Relaxed structures: TaNI

In a sheet of TaNI, every Ta atom was replaced by V or Nb. Each began in the structure of TaNI, and the atoms and the in-plane lattice relaxed within its symmetry.

A sheet of TaNI, relaxed in LDA (GPAW):
6
Lattice="3.3188 0 0 -1.6594 2.8742 0 0 0 21.5858" pbc="T T F"
I 0 1.916 6.757
Ta 0 0 9.024
N 0 1.916 9.666
N 1.659 0.958 11.935
Ta 0 0 12.577
I 1.659 0.958 14.844

A sheet of VNI, unstable to distortion according to a learned potential, relaxed in LDA (GPAW):
6
Lattice="3.1678 0 0 -1.5839 2.7434 0 0 0 21.2687" pbc="T T F"
I 0 1.829 6.646
V 0 0 8.918
N 0 1.829 9.461
N 1.584 0.914 11.808
V 0 0 12.351
I 1.584 0.914 14.623

A sheet of NbNI, relaxed in LDA (GPAW):
6
Lattice="3.3169 0 0 -1.6584 2.8725 0 0 0 21.4403" pbc="T T F"
I 0 1.915 6.679
Nb 0 0 8.945
N 0 1.915 9.588
N 1.658 0.958 11.852
Nb 0 0 12.495
I 1.658 0.958 14.762

A sheet of VNI, held on the lattice of TaNI, relaxed in LDA (GPAW):
6
Lattice="3.3187 0 0 -1.6594 2.8741 0 0 0 21.5858" pbc="T T F"
I 0 1.916 5.977
N 0 1.916 9.596
V 0 0 9.677
V 0 0 11.924
N 1.659 0.958 12.006
I 1.659 0.958 15.624
